Crystal record: Zr2Ta2CoIrSi4 (C222)

Zr2Ta2CoIrSi4 was modelled from ZrTaCoSi2 (I-4m2; itself made from Co2ZrSi2 by substitution) by replacing 50% of the Co by Ir in an ordered pattern.

Method
PBEsol: plane-wave DFT (our DFT code), gave the structure
HSE06: hybrid DFT (our DFT code), relaxed for itself
MACE-MPA-0: machine-learned potential, relaxed for itself

Computing times, on virtual CPUs of a shared AMD EPYC server
Method | k-points | One run
PBEsol (our DFT code) | 7×6×7 | 2.2 min on 1 CPU
MGGAC (VASP) | 7×6×7 | not given
r2SCAN (our DFT code) | 7×6×7 | 2.4 min on 1 CPU
HSE06 (our DFT code) | 7×6×7 | 2.1 min on 12 CPUs
MACE-MPA-0 | n/a | under 1 s on 1 CPU
PBEsol+DMFT (w2dynamics) | 6×8×8 | not given
One run is the wall time to compute the 10-atom cell from scratch, at fixed geometry with those k-points, plus any analysis of its bands, orbitals and charges, which differs between methods. DMFT's k-points and times are for primitive cells, which can have fewer atoms, and one run covers its bands and all the iterations of its loop.

HSE06 tends to make a metal's bands too wide and its moments too large, so a GGA is often nearer to measurement. The density of states is a broadened average over interpolated bands, and can be 20% or more from the value at the Fermi level itself. Bulk Zr2Ta2CoIrSi4 was computed with parallel spins. At its relaxed geometry under PBEsol, the lower of two antiparallel starts ends about 20 meV per magnetic atom higher, and no other order was tried.

Structure
The crystal is orthorhombic (C222). Its primitive cell in extended XYZ format, in Å:
10
Lattice="3.845 3.845 0 3.8333 -3.8333 0 -1.9225 -1.9225 -5.3921" pbc="T T T"
Si 5.638 -1.911 -1.136
Si 2.035 -1.917 -1.136
Si 3.839 -0.112 -4.256
Si 3.833 -3.715 -4.256
Ir -0.003 -1.92 -2.696
Co 3.836 -1.914 -2.696
Zr 0.042 -0.042 0
Zr 3.797 0.047 0
Ta 1.92 0.003 -2.696
Ta 1.914 -3.836 -2.696

Properties
Property | PBEsol | HSE06 | MACE-MPA-0
Formation energy (eV/atom) | −0.526 | n/a | −0.566
Spin moment per atom (μB) | 0.10 | 0.32 | n/a
Volume per atom (Å³) | 15.89 | n/a | 16.28
Bulk modulus (GPa) | 183 | n/a | 175
Density of states within 0.4 eV of E_F (states/eV per atom) | 0.83 | 0.49 | n/a
Shear modulus (GPa) | 41 | n/a | 52

It has no band gap in PBEsol. It has none in HSE06 either. Dynamical mean-field theory (PBEsol+DMFT in w2dynamics; U = 7.3 eV and J = 0.88 eV on Co d) describes the paramagnet at 600 K. Such results depend on U and J. The paramagnet is a Fermi liquid. It has a mass enhancement of 1.2 and no large unscreened d moment.

Stability
At 0 K, PBEsol finds no imaginary vibration at the zone centre.